Crystal record: Pt4NiAl4Co (Amm2)

Pt4NiAl4Co was built from Pt4NiAl5 (Cmmm; itself made from PtAl by substitution) by replacing 20% of the Al by Co in an ordered pattern.

Method
Structure relaxed by r2SCAN in a DFT program. Relaxed separately: PBEsol and the machine-learned potential PET-OMat-S.

Computing times, on virtual CPUs of a shared AMD EPYC server
Method | k-points | One run
r2SCAN | 10×7×7 | 3.7 min on 2 CPUs
PBEsol | 10×7×7 | 2.8 min on 1 CPU
r2SCAN+rVV10 | 10×7×7 | 1.8 min on 2 CPUs
PET-OMat-S | n/a | under 1 s on 1 CPU
PBEsol+DMFT (w2dynamics) | 10×10×10 | not given
One run is the wall time to compute the 10-atom cell from scratch, at fixed geometry with those k-points, plus any analysis of its bands, orbitals and charges, which differs between methods. DMFT's k-points and times are for primitive cells, which can have fewer atoms, and one run covers its bands and all the iterations of its loop.

The cell's proportions changed by 28% as it relaxed. r2SCAN tends to overstate a metal's moments. The density of states is a broadened average over interpolated bands, and can be 20% or more from the value at the Fermi level itself. The spins were started parallel, and another order may lie lower.

Structure
The crystal is orthorhombic, Amm2 (No. 38), with a = 3.599 Å, b = 3.859 Å, c = 19.713 Å. Its sites are Co 2a (0, 0, 0.6987); Al 2a (0, 0, 0.1034), 2a (0, 0, 0.5013), 2a (0, 0, 0.9017), 2a (0, 0, 0.2933); Ni 2b (1/2, 0, 0.9998); Pt 2b (1/2, 0, 0.5942), 2b (1/2, 0, 0.4059), 2b (1/2, 0, 0.8030), 2b (1/2, 0, 0.1987).

Stability
At 0 K, PBEsol finds no imaginary vibration at the zone centre.

Properties
Property | r2SCAN | PBEsol | PET-OMat-S
Formation energy (eV/atom) | −0.801 | −0.759 | −0.751
Spin moment per atom (μB) | 0.18 | 0.02 | n/a
Volume per atom (Å³) | 13.69 | 13.43 | 13.90
Bulk modulus (GPa) | 198 | 207 | 180
Density of states within 0.4 eV of E_F (states/eV per atom) | 0.34 | 0.52 | n/a
Shear modulus (GPa) | 79 | 85 | 47
Debye temperature from elasticity (K) | 355 | 366 | 276

It has no band gap in r2SCAN. Dynamical mean-field theory (PBEsol+DMFT in w2dynamics; U = 7.3 eV and J = 0.88 eV on Co d; U = 8.5 eV and J = 0.93 eV on Ni d) describes the paramagnet at 600 K. Such results depend on U and J. The paramagnet is a Fermi liquid. It has a mass enhancement of 2.1 and unscreened d moments of up to 0.9 μB.